Relaxed structures: Pd3V2S8

In Pd3V2S8, every V atom was replaced by Nb, Sb or Ta. Each began in the structure of Pd3V2S8, and the atoms and the lattice relaxed within its symmetry.

Pd3V2S8 (P-3m1), relaxed in r2SCAN+D3(BJ):
{"group": "P-3m1", "cell": {"a": 7.223, "c": 6.362}, "sites": [["Pd", "3e", 0, 0.5, 0], ["S", "2d", "1/3", "2/3", 0.6318], ["S", "6i", 0.1714, 0.3429, 0.185], ["V", "2d", "1/3", "2/3", 0.3115]]}

Pd3V2S8 (P-3m1), relaxed in rVV10:
{"group": "P-3m1", "cell": {"a": 7.344, "c": 6.403}, "sites": [["Pd", "3e", 0, 0.5, 0], ["S", "2d", "1/3", "2/3", 0.6332], ["S", "6i", 0.1713, 0.3427, 0.1875], ["V", "2d", "1/3", "2/3", 0.3114]]}

Pd3V2S8 (P-3m1), relaxed in HSE06+D3(BJ):
{"group": "P-3m1", "cell": {"a": 7.028, "c": 6.452}, "sites": [["Pd", "3e", 0, 0.5, 0], ["S", "2d", "1/3", "2/3", 0.6201], ["S", "6i", 0.1682, 0.3364, 0.1855], ["V", "2d", "1/3", "2/3", 0.3091]]}

Pd3Nb2S8 (P-3m1), relaxed in rVV10:
{"group": "P-3m1", "cell": {"a": 7.326, "c": 6.917}, "sites": [["Nb", "2d", "1/3", "2/3", 0.3146], ["Pd", "3e", 0, 0.5, 0], ["S", "2d", "1/3", "2/3", 0.6344], ["S", "6i", 0.1664, 0.3329, 0.1713]]}

Pd3Nb2S8 (P-3m1), relaxed in HSE06+D3(BJ):
{"group": "P-3m1", "cell": {"a": 7.031, "c": 6.892}, "sites": [["Nb", "2d", "1/3", "2/3", 0.3165], ["Pd", "3e", 0, 0.5, 0], ["S", "2d", "1/3", "2/3", 0.6316], ["S", "6i", 0.1639, 0.3278, 0.1704]]}

Pd3Sb2S8 (P-3m1), relaxed in rVV10:
{"group": "P-3m1", "cell": {"a": 6.99, "c": 7.943}, "sites": [["Pd", "3e", 0, 0.5, 0], ["S", "2d", "1/3", "2/3", 0.6397], ["S", "6i", 0.1692, 0.3384, 0.1645], ["Sb", "2d", "1/3", "2/3", 0.3521]]}

Pd3Sb2S8 (P-3m1), relaxed in HSE06+D3(BJ):
{"group": "P-3m1", "cell": {"a": 6.774, "c": 7.8}, "sites": [["Pd", "3e", 0, 0.5, 0], ["S", "2d", "1/3", "2/3", 0.6312], ["S", "6i", 0.1676, 0.3353, 0.1657], ["Sb", "2d", "1/3", "2/3", 0.3456]]}

Pd3Ta2S8 (P-3m1), relaxed in rVV10:
{"group": "P-3m1", "cell": {"a": 7.32, "c": 6.955}, "sites": [["Pd", "3e", 0, 0.5, 0], ["S", "2d", "1/3", "2/3", 0.6323], ["S", "6i", 0.1666, 0.3333, 0.1721], ["Ta", "2d", "1/3", "2/3", 0.3135]]}

Pd3Ta2S8 (P-3m1), relaxed in HSE06+D3(BJ):
{"group": "P-3m1", "cell": {"a": 7.029, "c": 6.935}, "sites": [["Pd", "3e", 0, 0.5, 0], ["S", "2d", "1/3", "2/3", 0.6307], ["S", "6i", 0.1641, 0.3282, 0.1708], ["Ta", "2d", "1/3", "2/3", 0.3161]]}

Pd3Sb2S8 (P-3m1), held on the lattice of Pd3V2S8, relaxed in r2SCAN+D3(BJ):
{"group": "P-3m1", "cell": {"a": 7.224, "c": 6.361}, "sites": [["Pd", "3e", 0, 0.5, 0], ["S", "2d", "1/3", "2/3", 0.7378], ["S", "6i", 0.1704, 0.3409, 0.1886], ["Sb", "2d", "1/3", "2/3", 0.3882]]}

Pd3Sb2S8 (P-3m1), held on the lattice of Pd3V2S8, relaxed in rVV10:
{"group": "P-3m1", "cell": {"a": 7.344, "c": 6.402}, "sites": [["Pd", "3e", 0, 0.5, 0], ["S", "2d", "1/3", "2/3", 0.7512], ["S", "6i", 0.1684, 0.3368, 0.1909], ["Sb", "2d", "1/3", "2/3", 0.3944]]}

Pd3Sb2S8 (P-3m1), held on the lattice of Pd3V2S8, relaxed in HSE06+D3(BJ):
{"group": "P-3m1", "cell": {"a": 7.028, "c": 6.448}, "sites": [["Pd", "3e", 0, 0.5, 0], ["S", "2d", "1/3", "2/3", 0.7193], ["S", "6i", 0.1672, 0.3344, 0.1873], ["Sb", "2d", "1/3", "2/3", 0.3785]]}
